Relaxed structures: InAl5N3P3

In InAl5N3P3, every P atom was replaced by As or Sb. Each began in the structure of InAl5N3P3, and the atoms and the lattice relaxed within its symmetry.

InAl5N3As3 (P3m1), held on the lattice of InAl5N3P3, relaxed in PBE (Quantum ESPRESSO):
{"group": "P3m1", "cell": {"a": 3.52, "c": 17.933}, "sites": [["Al", "1a", 0, 0, 0.5261], ["Al", "1a", 0, 0, 0.8464], ["Al", "1c", "2/3", "1/3", 0.3306], ["Al", "1c", "2/3", "1/3", 0.6513], ["Al", "1c", "2/3", "1/3", 0.9704], ["As", "1c", "2/3", "1/3", 0.106], ["As", "1c", "2/3", "1/3", 0.4649], ["As", "1c", "2/3", "1/3", 0.7859], ["In", "1a", 0, 0, 0.1882], ["N", "1a", 0, 0, 0.3084], ["N", "1a", 0, 0, 0.6304], ["N", "1a", 0, 0, 0.9513]]}
